Relaxed structures: Nb2CrMn

In Nb2CrMn, every Nb atom was replaced by Mo, Hf, Ta or W. Each began in the structure of Nb2CrMn, and the atoms and the lattice relaxed within its symmetry.

Nb2CrMn (Fm-3m), relaxed in PBEsol (our DFT code):
{"group": "Fm-3m", "cell": {"a": 6.089}, "sites": [["Cr", "4a", 0, 0, 0], ["Mn", "4b", 0, 0, 0.5], ["Nb", "8c", 0.25, 0.25, 0.25]]}

Nb2CrMn (Fm-3m), relaxed in AM05 (VASP):
{"group": "Fm-3m", "cell": {"a": 6.079}, "sites": [["Cr", "4a", 0, 0, 0], ["Mn", "4b", 0, 0, 0.5], ["Nb", "8c", 0.25, 0.25, 0.25]]}

Nb2CrMn (Fm-3m), relaxed in SCAN (VASP):
{"group": "Fm-3m", "cell": {"a": 6.119}, "sites": [["Cr", "4a", 0, 0, 0], ["Mn", "4b", 0, 0, 0.5], ["Nb", "8c", 0.25, 0.25, 0.25]]}

Nb2CrMn (Fm-3m), relaxed in SCAN+rVV10 (VASP):
{"group": "Fm-3m", "cell": {"a": 6.11}, "sites": [["Cr", "4a", 0, 0, 0], ["Mn", "4b", 0, 0, 0.5], ["Nb", "8c", 0.25, 0.25, 0.25]]}

Nb2CrMn (Fm-3m), relaxed in HSE06 (our DFT code):
{"group": "Fm-3m", "cell": {"a": 6.112}, "sites": [["Cr", "4a", 0, 0, 0], ["Mn", "4b", 0, 0, 0.5], ["Nb", "8c", 0.25, 0.25, 0.25]]}

Mo2CrMn (Fm-3m), relaxed in SCAN (VASP):
{"group": "Fm-3m", "cell": {"a": 5.963}, "sites": [["Cr", "4a", 0, 0, 0], ["Mn", "4b", 0, 0, 0.5], ["Mo", "8c", 0.25, 0.25, 0.25]]}

Mo2CrMn (Fm-3m), relaxed in SCAN+rVV10 (VASP):
{"group": "Fm-3m", "cell": {"a": 5.955}, "sites": [["Cr", "4a", 0, 0, 0], ["Mn", "4b", 0, 0, 0.5], ["Mo", "8c", 0.25, 0.25, 0.25]]}

Hf2CrMn (Fm-3m), spin-polarized, relaxed in SCAN (VASP):
{"group": "Fm-3m", "cell": {"a": 6.383}, "sites": [["Cr", "4a", 0, 0, 0], ["Hf", "8c", 0.25, 0.25, 0.25], ["Mn", "4b", 0, 0, 0.5]]}

Hf2CrMn (Fm-3m), spin-polarized, relaxed in HSE06 (our DFT code):
{"group": "Fm-3m", "cell": {"a": 6.501}, "sites": [["Cr", "4a", 0, 0, 0], ["Hf", "8c", 0.25, 0.25, 0.25], ["Mn", "4b", 0, 0, 0.5]]}

Ta2CrMn (Fm-3m), relaxed in PBEsol (our DFT code):
{"group": "Fm-3m", "cell": {"a": 6.087}, "sites": [["Cr", "4a", 0, 0, 0], ["Mn", "4b", 0, 0, 0.5], ["Ta", "8c", 0.25, 0.25, 0.25]]}

Ta2CrMn (Fm-3m), relaxed in SCAN (VASP):
{"group": "Fm-3m", "cell": {"a": 6.09}, "sites": [["Cr", "4a", 0, 0, 0], ["Mn", "4b", 0, 0, 0.5], ["Ta", "8c", 0.25, 0.25, 0.25]]}

Ta2CrMn (Fm-3m), relaxed in SCAN+rVV10 (VASP):
{"group": "Fm-3m", "cell": {"a": 6.082}, "sites": [["Cr", "4a", 0, 0, 0], ["Mn", "4b", 0, 0, 0.5], ["Ta", "8c", 0.25, 0.25, 0.25]]}

Ta2CrMn (Fm-3m), relaxed in HSE06 (our DFT code):
{"group": "Fm-3m", "cell": {"a": 6.115}, "sites": [["Cr", "4a", 0, 0, 0], ["Mn", "4b", 0, 0, 0.5], ["Ta", "8c", 0.25, 0.25, 0.25]]}

W2CrMn (Fm-3m), relaxed in AM05 (VASP):
{"group": "Fm-3m", "cell": {"a": 5.952}, "sites": [["Cr", "4a", 0, 0, 0], ["Mn", "4b", 0, 0, 0.5], ["W", "8c", 0.25, 0.25, 0.25]]}

W2CrMn (Fm-3m), relaxed in SCAN (VASP):
{"group": "Fm-3m", "cell": {"a": 5.965}, "sites": [["Cr", "4a", 0, 0, 0], ["Mn", "4b", 0, 0, 0.5], ["W", "8c", 0.25, 0.25, 0.25]]}

W2CrMn (Fm-3m), relaxed in SCAN+rVV10 (VASP):
{"group": "Fm-3m", "cell": {"a": 5.958}, "sites": [["Cr", "4a", 0, 0, 0], ["Mn", "4b", 0, 0, 0.5], ["W", "8c", 0.25, 0.25, 0.25]]}

W2CrMn (Fm-3m), held on the lattice of Nb2CrMn, spin-polarized, relaxed in r2SCAN (our DFT code):
{"group": "Fm-3m", "cell": {"a": 6.135}, "sites": [["Cr", "4a", 0, 0, 0], ["Mn", "4b", 0, 0, 0.5], ["W", "8c", 0.25, 0.25, 0.25]]}

W2CrMn (Fm-3m), held on the lattice of Nb2CrMn, spin-polarized, relaxed in PBEsol (our DFT code):
{"group": "Fm-3m", "cell": {"a": 6.089}, "sites": [["Cr", "4a", 0, 0, 0], ["Mn", "4b", 0, 0, 0.5], ["W", "8c", 0.25, 0.25, 0.25]]}

W2CrMn (Fm-3m), held on the lattice of Nb2CrMn, spin-polarized, relaxed in SCAN (VASP):
{"group": "Fm-3m", "cell": {"a": 6.119}, "sites": [["Cr", "4a", 0, 0, 0], ["Mn", "4b", 0, 0, 0.5], ["W", "8c", 0.25, 0.25, 0.25]]}

W2CrMn (Fm-3m), held on the lattice of Nb2CrMn, spin-polarized, relaxed in SCAN+rVV10 (VASP):
{"group": "Fm-3m", "cell": {"a": 6.11}, "sites": [["Cr", "4a", 0, 0, 0], ["Mn", "4b", 0, 0, 0.5], ["W", "8c", 0.25, 0.25, 0.25]]}

W2CrMn (Fm-3m), held on the lattice of Nb2CrMn, spin-polarized, relaxed in HSE06 (our DFT code):
{"group": "Fm-3m", "cell": {"a": 6.112}, "sites": [["Cr", "4a", 0, 0, 0], ["Mn", "4b", 0, 0, 0.5], ["W", "8c", 0.25, 0.25, 0.25]]}
